Relaxed structures: Hf3TaRu4

In Hf3TaRu4, one Hf atom in 12 (site 2 of 2) was replaced by Sc, Mn or Zr. All runs used one cell of 32 atoms, in which the atoms and the lattice relaxed.

Hf3TaRu4 (P4/mmm), relaxed in HSE06:
{"group": "P4/mmm", "cell": {"a": 3.205, "c": 12.842}, "sites": [["Hf", "1a", 0, 0, 0], ["Hf", "2g", 0, 0, 0.2514], ["Ru", "2h", 0.5, 0.5, 0.1267], ["Ru", "2h", 0.5, 0.5, 0.3803], ["Ta", "1b", 0, 0, 0.5]]}

Sc substituting for Hf (site 2 of 2) in Hf3TaRu4 (P4/mmm), 1 in 12, relaxed in r2SCAN:
{"group": "I4mm", "cell": {"a": 6.412, "c": 25.701}, "sites": [["Hf", "2a", 0, 0, 0.0007], ["Hf", "2a", 0, 0, 0.3743], ["Hf", "2a", 0, 0, 0.5002], ["Hf", "2a", 0, 0, 0.6255], ["Hf", "2a", 0, 0, 0.8744], ["Hf", "4b", 0, 0.5, 0.0003], ["Hf", "4b", 0, 0.5, 0.1255], ["Hf", "4b", 0, 0.5, 0.3744], ["Ru", "8c", 0.2492, 0.2492, 0.5631], ["Ru", "8c", 0.2494, 0.2494, 0.6905], ["Ru", "8c", 0.2498, 0.2498, 0.3098], ["Ru", "8c", 0.2499, 0.2499, 0.9366], ["Sc", "2a", 0, 0, 0.1257], ["Ta", "2a", 0, 0, 0.2496], ["Ta", "2a", 0, 0, 0.7498], ["Ta", "4b", 0, 0.5, 0.2498]]}

Sc substituting for Hf (site 2 of 2) in Hf3TaRu4 (P4/mmm), 1 in 12, relaxed in PBEsol:
{"group": "I4mm", "cell": {"a": 6.37, "c": 25.555}, "sites": [["Hf", "2a", 0, 0, 0.0007], ["Hf", "2a", 0, 0, 0.3744], ["Hf", "2a", 0, 0, 0.5002], ["Hf", "2a", 0, 0, 0.6255], ["Hf", "2a", 0, 0, 0.8744], ["Hf", "4b", 0, 0.5, 0.0003], ["Hf", "4b", 0, 0.5, 0.1255], ["Hf", "4b", 0, 0.5, 0.3744], ["Ru", "8c", 0.2494, 0.2494, 0.5631], ["Ru", "8c", 0.2496, 0.2496, 0.6903], ["Ru", "8c", 0.2498, 0.2498, 0.3099], ["Ru", "8c", 0.2498, 0.2498, 0.9367], ["Sc", "2a", 0, 0, 0.1257], ["Ta", "2a", 0, 0, 0.2496], ["Ta", "2a", 0, 0, 0.7498], ["Ta", "4b", 0, 0.5, 0.2498]]}

Mn substituting for Hf (site 2 of 2) in Hf3TaRu4 (P4/mmm), 1 in 12, spin-polarized, relaxed in r2SCAN:
{"group": "I4mm", "cell": {"a": 6.396, "c": 25.641}, "sites": [["Hf", "2a", 0, 0, 0.0032], ["Hf", "2a", 0, 0, 0.3739], ["Hf", "2a", 0, 0, 0.5001], ["Hf", "2a", 0, 0, 0.6251], ["Hf", "2a", 0, 0, 0.875], ["Hf", "4b", 0, 0.5, 0.0007], ["Hf", "4b", 0, 0.5, 0.1253], ["Hf", "4b", 0, 0.5, 0.3745], ["Mn", "2a", 0, 0, 0.1257], ["Ru", "8c", 0.249, 0.249, 0.5633], ["Ru", "8c", 0.2493, 0.2493, 0.6903], ["Ru", "8c", 0.2495, 0.2495, 0.9369], ["Ru", "8c", 0.2495, 0.2495, 0.3097], ["Ta", "2a", 0, 0, 0.2471], ["Ta", "2a", 0, 0, 0.75], ["Ta", "4b", 0, 0.5, 0.2494]]}

Mn substituting for Hf (site 2 of 2) in Hf3TaRu4 (P4/mmm), 1 in 12, spin-polarized, relaxed in PBEsol:
{"group": "I4mm", "cell": {"a": 6.354, "c": 25.47}, "sites": [["Hf", "2a", 0, 0, 0.0034], ["Hf", "2a", 0, 0, 0.3738], ["Hf", "2a", 0, 0, 0.5001], ["Hf", "2a", 0, 0, 0.6251], ["Hf", "2a", 0, 0, 0.8751], ["Hf", "4b", 0, 0.5, 0.0007], ["Hf", "4b", 0, 0.5, 0.1253], ["Hf", "4b", 0, 0.5, 0.3744], ["Mn", "2a", 0, 0, 0.1255], ["Ru", "8c", 0.2495, 0.2495, 0.3097], ["Ru", "8c", 0.2495, 0.2495, 0.5635], ["Ru", "8c", 0.2495, 0.2495, 0.937], ["Ru", "8c", 0.2497, 0.2497, 0.69], ["Ta", "2a", 0, 0, 0.2468], ["Ta", "2a", 0, 0, 0.75], ["Ta", "4b", 0, 0.5, 0.2493]]}

Zr substituting for Hf (site 2 of 2) in Hf3TaRu4 (P4/mmm), 1 in 12, relaxed in r2SCAN:
{"group": "I4mm", "cell": {"a": 6.424, "c": 25.704}, "sites": [["Hf", "2a", 0, 0, 0.3743], ["Hf", "2a", 0, 0, 0.5], ["Hf", "2a", 0, 0, 0.6257], ["Hf", "2a", 0, 0, 0.8742], ["Hf", "2a", 0, 0, 0.9997], ["Hf", "4b", 0, 0.5, 0.1257], ["Hf", "4b", 0, 0.5, 0.3743], ["Hf", "4b", 0, 0.5, 0.5], ["Ru", "8c", 0.2491, 0.2491, 0.6906], ["Ru", "8c", 0.2494, 0.2494, 0.5631], ["Ru", "8c", 0.2499, 0.2499, 0.8098], ["Ru", "8c", 0.25, 0.25, 0.4366], ["Ta", "2a", 0, 0, 0.2503], ["Ta", "2a", 0, 0, 0.75], ["Ta", "4b", 0, 0.5, 0.25], ["Zr", "2a", 0, 0, 0.1258]]}

Zr substituting for Hf (site 2 of 2) in Hf3TaRu4 (P4/mmm), 1 in 12, relaxed in PBEsol:
{"group": "I4mm", "cell": {"a": 6.381, "c": 25.566}, "sites": [["Hf", "2a", 0, 0, 0.3743], ["Hf", "2a", 0, 0, 0.5], ["Hf", "2a", 0, 0, 0.6256], ["Hf", "2a", 0, 0, 0.8743], ["Hf", "2a", 0, 0, 0.9998], ["Hf", "4b", 0, 0.5, 0.1257], ["Hf", "4b", 0, 0.5, 0.3743], ["Hf", "4b", 0, 0.5, 0.5], ["Ru", "8c", 0.2492, 0.2492, 0.6905], ["Ru", "8c", 0.2495, 0.2495, 0.5631], ["Ru", "8c", 0.2499, 0.2499, 0.8099], ["Ru", "8c", 0.25, 0.25, 0.4366], ["Ta", "2a", 0, 0, 0.2502], ["Ta", "2a", 0, 0, 0.75], ["Ta", "4b", 0, 0.5, 0.25], ["Zr", "2a", 0, 0, 0.1258]]}

Zr substituting for Hf (site 2 of 2) in Hf3TaRu4 (P4/mmm), 1 in 12, relaxed in HSE06:
{"group": "I4mm", "cell": {"a": 6.413, "c": 25.693}, "sites": [["Hf", "2a", 0, 0, 0.3743], ["Hf", "2a", 0, 0, 0.5], ["Hf", "2a", 0, 0, 0.6256], ["Hf", "2a", 0, 0, 0.8743], ["Hf", "2a", 0, 0, 0.9999], ["Hf", "4b", 0, 0.5, 0], ["Hf", "4b", 0, 0.5, 0.1257], ["Hf", "4b", 0, 0.5, 0.3743], ["Ru", "8c", 0.2493, 0.2493, 0.6904], ["Ru", "8c", 0.2496, 0.2496, 0.5632], ["Ru", "8c", 0.2499, 0.2499, 0.8099], ["Ru", "8c", 0.25, 0.25, 0.9366], ["Ta", "2a", 0, 0, 0.2501], ["Ta", "2a", 0, 0, 0.7499], ["Ta", "4b", 0, 0.5, 0.2499], ["Zr", "2a", 0, 0, 0.1258]]}
